Relaxed structures: Ru5Rh2Al7

In Ru5Rh2Al7, one Rh atom in 4 was replaced by Fe, Co or Cu. All runs used one cell of 28 atoms, in which the atoms and the lattice relaxed.

Fe substituting for Rh in Ru5Rh2Al7 (P2/m), 1 in 4, spin-polarized, relaxed in r2SCAN:
28
Lattice="0 -6.0142 0 6.6455 0 0 -1.329 3.0071 9.2989" pbc="T T T"
Al -0.004 -5.964 0.054
Al -0.004 -3.058 0.054
Ru 4.696 -1.504 0.551
Ru 4.663 -4.511 0.669
Al 2.67 -2.999 1.295
Al 2.67 -0.008 1.295
Rh 0.653 -1.504 2.003
Rh 0.656 -4.511 2.054
Al 5.29 -3.004 2.665
Al 5.29 -0.003 2.665
Ru 3.308 -4.511 3.301
Ru 3.295 -1.504 3.252
Al 1.346 -3.02 4.041
Al 1.346 0.013 4.041
Ru -0.648 -1.504 4.635
Ru 5.956 1.504 4.758
Al 3.986 -2.95 5.217
Al 3.986 -0.057 5.217
Ru 2.047 -1.504 5.981
Ru 2.14 1.504 6.057
Al 0.086 -2.953 6.616
Al 0.086 -0.054 6.616
Rh 4.657 -1.504 7.294
Fe 4.643 1.504 7.284
Al 2.578 -2.949 8.009
Al 2.578 -0.058 8.009
Ru 0.531 1.504 8.59
Ru 0.612 -1.504 8.663

Fe substituting for Rh in Ru5Rh2Al7 (P2/m), 1 in 4, spin-polarized, relaxed in PBEsol:
28
Lattice="0 -5.9635 0 6.6335 0 0.0028 -1.3227 2.9818 9.277" pbc="T T T"
Al 6.63 -5.944 0.009
Al 6.63 -3.001 0.009
Ru 4.679 -1.491 0.596
Ru 4.658 -4.473 0.665
Al 2.671 -2.977 1.306
Al 2.671 -0.005 1.306
Rh 0.661 -4.473 2.015
Rh 0.66 -1.491 1.991
Al 5.291 -2.98 2.659
Al 5.291 -0.002 2.659
Ru 3.308 -4.473 3.308
Ru 3.301 -1.491 3.285
Al 1.332 -2.99 4.01
Al 1.332 0.008 4.01
Ru -0.655 -1.491 4.633
Ru 5.953 1.491 4.704
Al 3.985 -2.96 5.27
Al 3.985 -0.022 5.27
Ru 2.017 -1.491 5.969
Ru 2.069 1.491 6.01
Al 0.035 -2.961 6.618
Al 0.035 -0.02 6.618
Rh 4.647 -1.491 7.282
Fe 4.64 1.491 7.282
Al 2.624 -2.958 7.971
Al 2.624 -0.024 7.971
Ru 0.64 -1.491 8.629
Ru 0.594 1.491 8.589

Co substituting for Rh in Ru5Rh2Al7 (P2/m), 1 in 4, relaxed in r2SCAN:
28
Lattice="0 -5.9388 0 6.6499 0 0.0044 -1.3238 2.9694 9.3003" pbc="T T T"
Ru 4.683 -1.485 0.642
Ru 4.676 -4.454 0.653
Al 2.685 -2.968 1.317
Al 2.685 -0.002 1.317
Rh 0.665 -4.454 1.993
Rh 0.666 -1.485 1.995
Al 5.305 -2.969 2.665
Al 5.305 0 2.665
Ru 3.314 -4.454 3.321
Ru 3.316 -1.485 3.328
Al 1.329 -2.971 4.012
Al 1.329 0.001 4.012
Ru 5.983 -1.485 4.662
Ru 5.978 1.485 4.672
Al 3.997 -2.986 5.325
Al 3.997 0.017 5.325
Ru 2.005 -1.485 5.998
Ru 2.023 1.485 6
Al -0.005 -2.988 6.646
Al -0.005 0.019 6.646
Rh 4.66 -1.485 7.303
Co 4.661 1.485 7.305
Al 2.672 -2.987 7.979
Al 2.672 0.018 7.979
Ru 0.66 -1.485 8.634
Ru 0.643 1.485 8.634
Al 5.322 0.014 9.274
Al 5.322 2.955 9.274

Co substituting for Rh in Ru5Rh2Al7 (P2/m), 1 in 4, relaxed in PBEsol:
28
Lattice="0 -5.9239 0 6.6375 0 0.0033 -1.3228 2.962 9.2855" pbc="T T T"
Ru 4.67 -1.481 0.644
Ru 4.663 -4.443 0.653
Al 2.676 -2.96 1.317
Al 2.676 -0.002 1.317
Rh 0.664 -4.443 1.987
Rh 0.665 -1.481 1.989
Al 5.299 -2.962 2.659
Al 5.299 0 2.659
Ru 3.311 -4.443 3.318
Ru 3.314 -1.481 3.325
Al 1.325 -2.963 3.999
Al 1.325 0.001 3.999
Ru 5.971 -1.481 4.653
Ru 5.967 1.481 4.662
Al 3.99 -2.978 5.32
Al 3.99 0.016 5.32
Ru 1.997 -1.481 5.985
Ru 2.014 1.481 5.986
Al -0.009 -2.98 6.637
Al -0.009 0.018 6.637
Rh 4.649 -1.481 7.293
Co 4.65 1.481 7.295
Al 2.668 -2.979 7.963
Al 2.668 0.018 7.963
Ru 0.662 -1.481 8.619
Ru 0.645 1.481 8.619
Al 5.31 0.013 9.26
Al 5.31 2.949 9.26

Cu substituting for Rh in Ru5Rh2Al7 (P2/m), 1 in 4, relaxed in r2SCAN:
28
Lattice="0 -5.9927 0 6.645 0 0.0012 -1.3273 2.9963 9.2926" pbc="T T T"
Al -0.004 -5.967 0.026
Al -0.004 -3.022 0.026
Ru 4.684 -1.498 0.595
Ru 4.671 -4.495 0.655
Al 2.674 -2.994 1.298
Al 2.674 -0.002 1.298
Rh 0.662 -4.495 2.033
Rh 0.658 -1.498 2
Al 5.296 -2.996 2.664
Al 5.296 0 2.664
Ru 3.31 -4.495 3.304
Ru 3.302 -1.498 3.273
Al 1.339 -2.999 4.028
Al 1.339 0.003 4.028
Ru -0.661 -1.498 4.648
Ru 5.971 1.498 4.709
Al 3.989 -2.971 5.252
Al 3.989 -0.026 5.252
Ru 2.043 -1.498 5.982
Ru 2.073 1.498 6.02
Al 0.056 -2.966 6.623
Al 0.056 -0.03 6.623
Rh 4.655 -1.498 7.293
Cu 4.655 1.498 7.292
Al 2.602 -2.966 7.99
Al 2.602 -0.03 7.99
Ru 0.617 -1.498 8.645
Ru 0.583 1.498 8.607

Cu substituting for Rh in Ru5Rh2Al7 (P2/m), 1 in 4, relaxed in PBEsol:
28
Lattice="0 -5.9753 0 6.6343 0 0.0015 -1.3248 2.9877 9.2773" pbc="T T T"
Al -0.003 -5.953 0.024
Al -0.003 -3.01 0.024
Ru 4.675 -1.494 0.603
Ru 4.664 -4.482 0.655
Al 2.669 -2.986 1.297
Al 2.669 -0.002 1.297
Rh 0.665 -4.482 2.025
Rh 0.66 -1.494 1.995
Al 5.293 -2.988 2.658
Al 5.293 0 2.658
Ru 3.307 -4.482 3.302
Ru 3.301 -1.494 3.274
Al 1.334 -2.99 4.015
Al 1.334 0.002 4.015
Ru -0.663 -1.494 4.641
Ru 5.96 1.494 4.696
Al 3.983 -2.966 5.254
Al 3.983 -0.022 5.254
Ru 2.036 -1.494 5.971
Ru 2.06 1.494 6.005
Al 0.049 -2.961 6.613
Al 0.049 -0.027 6.613
Rh 4.646 -1.494 7.283
Cu 4.647 1.494 7.283
Al 2.604 -2.961 7.976
Al 2.604 -0.027 7.976
Ru 0.618 -1.494 8.626
Ru 0.59 1.494 8.593
